Relaxed structures: Sb6Se2Te7

Sheets with different numbers of layers were taken from layered Sb6Se2Te7, stacked as in the bulk. Each sheet stands free in vacuum, and its atoms and in-plane lattice relaxed.

A sheet of Sb6Se2Te7 (Cm), 1 layer, relaxed in HSE06+D3 (VASP):
15
Lattice="11.0957 0.0036 0 -0.7906 4.1098 0 0 0 20.4824" pbc="T T F"
Te 4.659 0.896 6.563
Te 8.055 3.681 6.642
Se 0.769 2.279 6.83
Sb 5.557 3.2 8.208
Sb 2.287 0.44 8.3
Sb 9.627 1.852 8.363
Se 0.007 0.001 10.249
Te 7.122 1.37 10.208
Te 3.178 2.742 10.199
Sb 0.733 2.272 12.082
Sb 4.76 0.916 12.196
Sb 7.961 3.662 12.167
Te 2.307 0.444 13.807
Te 9.514 1.83 13.893
Te 5.6 3.208 13.881

A sheet of Sb6Se2Te7 (Cm), 1 layer, relaxed in rVV10 (our DFT code):
15
Lattice="11.3558 0.0015 0 -0.81 4.2104 0 0 0 20.4824" pbc="T T F"
Te 4.772 0.918 6.463
Te 8.247 3.77 6.549
Se 0.79 2.335 6.734
Sb 5.69 3.278 8.147
Sb 2.347 0.452 8.238
Sb 9.849 1.895 8.314
Te 7.291 1.403 10.206
Te 3.251 2.809 10.2
Se 0.002 0 10.256
Sb 0.752 2.328 12.134
Sb 8.145 3.75 12.217
Sb 4.867 0.936 12.26
Te 2.359 0.454 13.904
Te 9.735 1.873 13.983
Te 5.725 3.284 13.981

A sheet of Sb6Se2Te7 (Cm), 1 layer, relaxed in r2SCAN+D3(BJ) (our DFT code):
15
Lattice="11.1404 0.0006 0 -0.795 4.1322 0 0 0 20.4824" pbc="T T F"
Te 4.682 0.901 6.541
Te 8.092 3.699 6.624
Se 0.777 2.292 6.805
Sb 5.579 3.216 8.203
Sb 2.298 0.442 8.282
Sb 9.666 1.86 8.355
Te 7.157 1.377 10.208
Te 3.185 2.755 10.198
Se 0.005 0.001 10.252
Sb 0.733 2.284 12.093
Sb 4.776 0.919 12.2
Sb 7.99 3.68 12.181
Te 2.317 0.446 13.826
Te 9.547 1.837 13.918
Te 5.613 3.222 13.902

A sheet of Sb6Se2Te7 (Cm), 2 layers, relaxed in HSE06+D3 (VASP):
30
Lattice="11.1082 0.003 0 -0.7917 4.1156 0 0 0 30.5877" pbc="T T F"
Te 4.663 0.897 6.51
Te 8.057 3.684 6.584
Se 0.764 2.281 6.775
Sb 2.279 0.438 8.237
Sb 5.557 3.203 8.153
Sb 9.626 1.852 8.303
Te 3.179 2.745 10.135
Se 11.106 0.003 10.177
Te 7.128 1.371 10.157
Sb 0.721 2.273 12.002
Sb 4.752 0.914 12.122
Sb 7.968 3.667 12.114
Te 2.289 0.44 13.73
Te 9.541 1.836 13.833
Te 5.593 3.21 13.82
Te 3.071 2.725 16.735
Te 7.249 1.395 16.819
Se 10.277 4.111 16.992
Sb 4.756 0.915 18.391
Sb 0.69 2.267 18.466
Sb 8.041 3.681 18.54
Te 2.366 0.455 20.362
Se 9.513 1.83 20.419
Te 5.534 3.199 20.376
Sb 10.244 4.105 22.248
Sb 7.168 1.379 22.331
Sb 3.167 2.743 22.36
Te 4.797 0.923 24.039
Te 0.711 2.271 23.967
Te 7.925 3.658 24.056

A sheet of Sb6Se2Te7 (Cm), 2 layers, relaxed in rVV10 (our DFT code):
30
Lattice="11.4026 0.0006 0 -0.8137 4.2295 0 0 0 30.5877" pbc="T T F"
Te 4.797 0.923 6.442
Te 8.273 3.784 6.522
Se 0.786 2.344 6.705
Sb 5.708 3.291 8.119
Sb 2.342 0.451 8.193
Sb 9.879 1.9 8.275
Se 11.401 0 10.2
Te 7.326 1.409 10.185
Te 3.263 2.821 10.152
Sb 0.742 2.336 12.065
Sb 4.871 0.937 12.194
Sb 8.187 3.768 12.191
Te 2.342 0.451 13.841
Te 5.732 3.296 13.932
Te 9.811 1.888 13.952
Te 3.161 2.801 16.626
Te 7.432 1.43 16.719
Se 10.546 4.222 16.853
Sb 4.881 0.939 18.332
Sb 0.708 2.329 18.377
Sb 8.256 3.781 18.475
Te 2.411 0.464 20.334
Se 9.753 1.876 20.409
Te 5.687 3.287 20.358
Sb 10.514 4.216 22.28
Sb 7.362 1.416 22.363
Sb 3.244 2.817 22.397
Te 0.728 2.333 24.035
Te 4.911 0.945 24.103
Te 8.131 3.757 24.123

A sheet of Sb6Se2Te7 (Cm), 2 layers, relaxed in r2SCAN+D3(BJ) (our DFT code):
30
Lattice="11.1578 0.0008 0 -0.7961 4.1382 0 0 0 30.5877" pbc="T T F"
Te 4.691 0.902 6.485
Te 8.097 3.703 6.562
Se 0.772 2.294 6.746
Sb 5.583 3.22 8.143
Sb 2.29 0.441 8.213
Sb 9.669 1.86 8.291
Te 3.189 2.759 10.128
Se 0 0 10.171
Te 7.168 1.379 10.154
Sb 0.722 2.285 12.001
Sb 4.77 0.918 12.118
Sb 8.004 3.685 12.125
Te 2.296 0.442 13.739
Te 5.61 3.225 13.831
Te 9.587 1.844 13.854
Te 3.089 2.74 16.725
Te 7.282 1.401 16.815
Se 10.323 4.132 16.964
Sb 4.778 0.919 18.398
Sb 0.693 2.279 18.448
Sb 8.08 3.7 18.543
Te 2.366 0.455 20.363
Se 9.55 1.837 20.431
Te 5.565 3.216 20.382
Sb 10.287 4.125 22.263
Sb 7.2 1.385 22.352
Sb 3.176 2.757 22.368
Te 0.715 2.283 23.991
Te 4.806 0.925 24.061
Te 7.955 3.676 24.087
